Relaxed structures: CoAl

One point defect at a time was put into strained CoAl: Al vacancy; Co vacancy. The perfect cell has 32 atoms. Its lattice was held, and the atoms relaxed.

A neutral Al vacancy in CoAl (P4/mmm), under -0.5% of biaxial strain in the (001) plane, 32-atom cell, relaxed in PBE (VASP):
{"group": "I4/mmm", "cell": {"a": 8.024, "c": 11.455}, "sites": [["Al", "2b", 0, 0, 0.5], ["Al", "4c", 0, 0.5, 0], ["Al", "4d", 0, 0.5, 0.25], ["Al", "4e", 0, 0, 0.247], ["Al", "8f", 0.25, 0.25, 0.25], ["Al", "8h", 0.2463, 0.2463, 0], ["Co", "16n", 0, 0.2489, 0.1247], ["Co", "16n", 0, 0.2489, 0.3757]]}

A neutral Co vacancy in CoAl (P4/mmm), under -0.5% of biaxial strain in the (001) plane, 32-atom cell, spin-polarized, relaxed in PBE (VASP):
{"group": "I4/mmm", "cell": {"a": 8.024, "c": 11.455}, "sites": [["Al", "16n", 0, 0.2435, 0.3782], ["Al", "16n", 0, 0.2502, 0.1251], ["Co", "2a", 0, 0, 0], ["Co", "4c", 0, 0.5, 0], ["Co", "4d", 0, 0.5, 0.25], ["Co", "4e", 0, 0, 0.2466], ["Co", "8f", 0.25, 0.25, 0.25], ["Co", "8h", 0.2467, 0.2467, 0]]}
